Computed properties of RbAgCl2 (P4/nmm)

This crystal was modelled from RbLiCl2 (P4/nmm) by replacing Li by Ag.

Our DFT code relaxed the cell in HSE06, with our DFT code's soft PAW datasets, plane waves to 420 eV, Gaussian smearing of 0.02 eV. That geometry also served for mBJ (VASP). A copy was also relaxed with r2SCAN (our DFT code) and the machine-learned potential PET-OMat-S.

Computing times, on virtual CPUs of a shared AMD EPYC server
Method | k-points | One run
HSE06 (our DFT code) | 5×5×3 | 60 s on 2 CPUs
r2SCAN (our DFT code) | 5×5×3 | 28 s on 1 CPU
mBJ (VASP) | 5×5×3 | not given
MS-B86bl (VASP) | 5×5×3 | not given
RS-DDH (our DFT code) | 3×3×2 | 44 s on 1 CPU
PET-OMat-S | n/a | under 1 s on 1 CPU
One run is the wall time to compute the 8-atom cell from scratch, at fixed geometry with those k-points, plus any analysis of its bands, orbitals and charges, which differs between methods. One run of RS-DDH (our DFT code) leaves out the run for its permittivity.

A machine-learned potential finds that this structure, once disturbed, distorts and gains at least 10 meV per atom.

The crystal is tetragonal (P4/nmm). Its primitive cell in fractional coordinates:
a, b, c = 5.035, 5.035, 9.773 Å; α, β, γ = 90°, 90°, 90°
Ag 0.5 0 0.8981
Ag 0 0.5 0.1019
Cl 0 0 0
Cl 0.5 0.5 0
Cl 0.5 0 0.6394
Cl 0 0.5 0.3606
Rb 0.5 0 0.3057
Rb 0 0.5 0.6943

At 0 K, HSE06 finds no imaginary vibration at the zone centre, though PBEsol in our DFT code finds it unstable against strain.

Band gap (eV): HSE06 gives 3.42, r2SCAN gives 2.68, mBJ gives 3.99
Formation energy (eV/atom): HSE06 gives −1.330, r2SCAN gives −1.423, PET-OMat-S gives −1.335
Volume per atom (Å³): HSE06 gives 30.96, r2SCAN gives 29.88, PET-OMat-S gives 31.21
Harmonic-mean electron mass (m_e): r2SCAN gives 0.380, mBJ gives 0.513
Harmonic-mean hole mass (m_e): mBJ gives 2.60
Highest TO phonon at Γ (cm⁻¹): HSE06 gives 219, r2SCAN gives 234, PET-OMat-S gives 218

In HSE06 the gap is indirect. LDA in the program GPAW disagrees on the harmonic-mean hole mass, giving 1.44 m_e. Local-orbital PBEsol in the program CP2K disagrees on the harmonic-mean hole mass, giving 1.52 m_e.